Relaxed structures: Fe3Ge

A uniaxial stress strained Fe3Ge along [0001]. Positive strain is tensile. The atoms and the rest of the lattice relaxed, so that the only stress is the imposed one.

Fe3Ge (P63/mmc), spin-polarized, relaxed in PBEsol (GPAW):
{"group": "P6_3/mmc", "cell": {"a": 5.076, "c": 4.161}, "sites": [["Fe", "6h", 0.1626, 0.3253, 0.25], ["Ge", "2d", "1/3", "2/3", 0.75]]}

Fe3Ge (P63/mmc), -1.2% uniaxial strain along [0001], spin-polarized, relaxed in PBEsol (GPAW):
{"group": "P6_3/mmc", "cell": {"a": 5.091, "c": 4.111}, "sites": [["Fe", "6h", 0.1626, 0.3252, 0.25], ["Ge", "2d", "1/3", "2/3", 0.75]]}

Fe3Ge (P63/mmc), -1.2% uniaxial strain along [0001], spin-polarized, relaxed in r2SCAN (VASP):
{"group": "P6_3/mmc", "cell": {"a": 5.189, "c": 4.175}, "sites": [["Fe", "6h", 0.1606, 0.3213, 0.25], ["Ge", "2d", "1/3", "2/3", 0.75]]}

Fe3Ge (P63/mmc), +1.2% uniaxial strain along [0001], spin-polarized, relaxed in PBEsol (GPAW):
{"group": "P6_3/mmc", "cell": {"a": 5.062, "c": 4.211}, "sites": [["Fe", "6h", 0.1627, 0.3254, 0.25], ["Ge", "2d", "1/3", "2/3", 0.75]]}

Fe3Ge (P63/mmc), +1.2% uniaxial strain along [0001], spin-polarized, relaxed in r2SCAN (VASP):
{"group": "P6_3/mmc", "cell": {"a": 5.16, "c": 4.277}, "sites": [["Fe", "6h", 0.1606, 0.3213, 0.25], ["Ge", "2d", "1/3", "2/3", 0.75]]}

Fe3Ge (P63/mmc), +2.4% uniaxial strain along [0001], spin-polarized, relaxed in PBEsol (GPAW):
{"group": "P6_3/mmc", "cell": {"a": 5.049, "c": 4.261}, "sites": [["Fe", "6h", 0.1627, 0.3255, 0.25], ["Ge", "2d", "1/3", "2/3", 0.75]]}

Fe3Ge (P63/mmc), +2.4% uniaxial strain along [0001], spin-polarized, relaxed in r2SCAN (VASP):
{"group": "P6_3/mmc", "cell": {"a": 5.146, "c": 4.327}, "sites": [["Fe", "6h", 0.1606, 0.3212, 0.25], ["Ge", "2d", "1/3", "2/3", 0.75]]}

Fe3Ge (P63/mmc), +2.4% uniaxial strain along [0001], other dimensions held, spin-polarized, relaxed in PBEsol (GPAW):
{"group": "P6_3/mmc", "cell": {"a": 5.076, "c": 4.261}, "sites": [["Fe", "6h", 0.1625, 0.325, 0.25], ["Ge", "2d", "1/3", "2/3", 0.75]]}

Fe3Ge (P63/mmc), +2.4% uniaxial strain along [0001], other dimensions held, spin-polarized, relaxed in r2SCAN (VASP):
{"group": "P6_3/mmc", "cell": {"a": 5.174, "c": 4.327}, "sites": [["Fe", "6h", 0.1603, 0.3205, 0.25], ["Ge", "2d", "1/3", "2/3", 0.75]]}
